Crystal record: LaScTa2O8 (Cm)

The starting structure is that of LaTaO4 (Cmc2_1), with half of the La replaced by Sc in one ordered arrangement.

How was it computed?
PBE: plane-wave DFT, gave the structure
HSE06: hybrid DFT, at the PBE geometry
MACE-MPA-0: machine-learned potential, relaxed for itself

Computing times, on virtual CPUs of a shared Intel Xeon (Granite Rapids) server
Method | k-points | One run
PBE | 6×6×4 | 2.8 min on 1 CPU
r2SCAN | 6×6×4 | 1.7 min on 1 CPU
HSE06 | 4×4×2 | 7.6 min on 1 CPU
MACE-MPA-0 | n/a | under 1 s on 1 CPU
One run is the wall time to compute the 12-atom cell from scratch, at fixed geometry with those k-points, plus any analysis of its bands, orbitals and charges, which differs between methods.

Where are the atoms?
data_LaScTa2O8
_symmetry_space_group_name_H-M 'Cm'
_symmetry_Int_Tables_number 8
_cell_length_a 15.253
_cell_length_b 3.923
_cell_length_c 5.594
_cell_angle_alpha 90
_cell_angle_beta 94.64
_cell_angle_gamma 90
loop_
_atom_site_label
_atom_site_fract_x
_atom_site_fract_y
_atom_site_fract_z
O1 0.0961 0 0.2484
O2 0.9001 0 0.6957
O3 0.5263 0 0.9479
O4 0.4854 0 0.4596
O5 0.3 0 0.5254
O6 0.7049 0 0.1043
O7 0.3387 0 0.0176
O8 0.6744 0 0.5678
Sc1 0.7917 0 0.3945
La1 0.1874 0 0.8532
Ta1 0.4128 0 0.767
Ta2 0.5821 0 0.2855

La has 7 O at 2.41 to 2.71 Å; Sc has 5 O at 2.01 to 2.26 Å; Ta has 6 O at 1.83 to 2.20 Å.

What does the calculation predict?
Band gap (eV): PBE gives 3.42, HSE06 gives 4.91
Formation energy (eV/atom): PBE gives −3.135, MACE-MPA-0 gives −3.330
Volume per atom (Å³): PBE gives 13.90, MACE-MPA-0 gives 13.89

In PBE the gap is indirect; the valence edge is mainly O p; the conduction edge is mainly Ta d.

What is known of its stability?
At 0 K, MACE-MPA-0 finds it unstable against strain.